Tetragonal Mg3Zr2O7 from first principles

This crystal was modelled from Ba3Zr2S7 (I4/mmm) by replacing S by O, then replacing Ba by Mg.

Method
VASP relaxed the cell in PBEsol, with PBE PAW potentials (O, Mg, Zr_sv), a 520 eV cutoff, Gaussian smearing of 0.02 eV. A copy was also relaxed with the machine-learned potential MACE-MPA-0.

Computing times, on virtual CPUs of a shared server
Method | k-points | One run
PBEsol (VASP) | 7×7×7 | 3.3 min on 1 CPU
MACE-MPA-0 | n/a | under 1 s on 1 CPU
One run is the wall time to compute the 12-atom cell from scratch, at fixed geometry with those k-points, plus any analysis of its bands, orbitals and charges, which differs between methods.

A machine-learned potential finds that this structure, once disturbed, distorts and gains at least 481 meV per atom.

Properties
Property | PBEsol | MACE-MPA-0
Band gap (eV) | 0.77 | n/a
Formation energy (eV/atom) | −2.602 | −2.610
Volume per atom (Å³) | 13.10 | 13.65
Harmonic-mean electron mass (m_e) | 0.333 | n/a
Harmonic-mean hole mass (m_e) | 1.88 | n/a

In PBEsol the gap is indirect; the valence edge is mainly O p.

Stability
At 0 K, MACE-MPA-0 finds it unstable, with imaginary vibration at the zone centre (down to 239i cm⁻¹).

Structure
The crystal is tetragonal (I4/mmm). Its primitive cell in POSCAR format:
Mg3Zr2O7
1.0
0 -4.0953 0
-4.0953 0 0
2.0476 -2.0476 -9.3751
O Zr Mg
7 2 3
Direct
0.6088 0.8912 0.7824
0.1088 0.3912 0.7824
0.5 0.5 0
0.2834 0.7166 0.4333
0.3912 0.1088 0.2176
0.8912 0.6088 0.2176
0.7166 0.2834 0.5667
0.3882 0.6118 0.2236
0.6118 0.3882 0.7764
0.1834 0.8166 0.6331
0.8166 0.1834 0.3669
0 0 0

Zr has 6 O at 1.97 to 2.10 Å.